Crystal record: Pt4S3Se4Te (Pm)

This crystal was modelled from Mo4S3Se4Te (Pm; itself made from Mo2S3Te by substitution) by replacing Mo by Pt.

We optimised the atoms and lattice with plane-wave rev-vdW-DF2 in VASP, keeping the symmetry.

Computing times, on virtual CPUs of a shared server
Method | k-points | One run
rev-vdW-DF2 (VASP) | 5×9×3 | 2.6 min on 4 CPUs
One run is the wall time to compute the 12-atom cell from scratch, at fixed geometry with those k-points, plus any analysis of its bands, orbitals and charges, which differs between methods.

An atom moved by 2.1 Å as the cell relaxed, so its bonds may not be those that it was built with. The cell's proportions changed by 72% as it relaxed. The formation energy's elemental references include the S8 molecule.

The crystal is monoclinic (Pm). Its primitive cell in extended XYZ format, in Å:
12
Lattice="0 -0.0743 7.3258 3.6807 0 0 0 9.5623 -0.1551" pbc="T T T"
S 1.84 8.595 3.151
S 0 3.935 0.293
S 1.84 3.825 4.003
Se 1.84 5.641 2.432
Se 0 8.586 6.619
Se 0 5.516 6.014
Se 1.84 0.895 4.857
Pt 0 7.133 3.178
Pt 1.84 2.496 0.381
Pt 1.84 6.987 6.701
Pt 0 2.354 4.017
Te 0 0.964 1.378

Property | rev-vdW-DF2
Formation energy (eV/atom) | −0.188
Volume per atom (Å³) | 21.48

The tight-binding model GFN1-xTB has no result, as it relaxes the crystal to another structure.